Monoclinic HfTi5N6 from first principles

The starting structure is that of TiN (Fm-3m), with 1/6 of the Ti replaced by Hf in one ordered arrangement.

PBEsol: plane-wave DFT (Quantum ESPRESSO), gave the structure
MACE-MPA-0: machine-learned potential, relaxed for itself

Computing times, on virtual CPUs of a shared server
Method | k-points | One run
PBEsol (Quantum ESPRESSO) | 8×8×5 | 3.2 min on 8 CPUs
MACE-MPA-0 | n/a | under 1 s on 1 CPU
One run is the wall time to compute the 12-atom cell from scratch, at fixed geometry with those k-points, plus any analysis of its bands, orbitals and charges, which differs between methods.

The density of states is a broadened average over interpolated bands, and can be 20% or more from the value at the Fermi level itself.

The crystal is monoclinic (C2/m). Its primitive cell in POSCAR format:
HfTi5N6
1.0
4.7664 -2.1334 0.0012
4.7664 2.1334 0.0012
-1.9051 0 5.7272
N Ti Hf
6 5 1
Direct
0.8318 0.8318 0.1615
0.5 0.5 0.5
0.8296 0.8296 0.6682
0.1682 0.1682 0.8385
0.5 0.5 0
0.1704 0.1704 0.3318
0 0 0
0.6649 0.6649 0.3238
0.3351 0.3351 0.6762
0.6707 0.6707 0.8399
0.3293 0.3293 0.1601
0 0 0.5

At 0 K, MACE-MPA-0 finds no imaginary vibration in a supercell of 48 atoms.

Property | PBEsol | MACE-MPA-0
Formation energy (eV/atom) | −1.940 | −1.775
Volume per atom (Å³) | 9.71 | 9.98
Bulk modulus (GPa) | n/a | 252
Density of states within 0.4 eV of E_F (states/eV per atom) | 0.40 | n/a

It has no band gap in PBEsol, and the states at the Fermi level are mainly Ti d.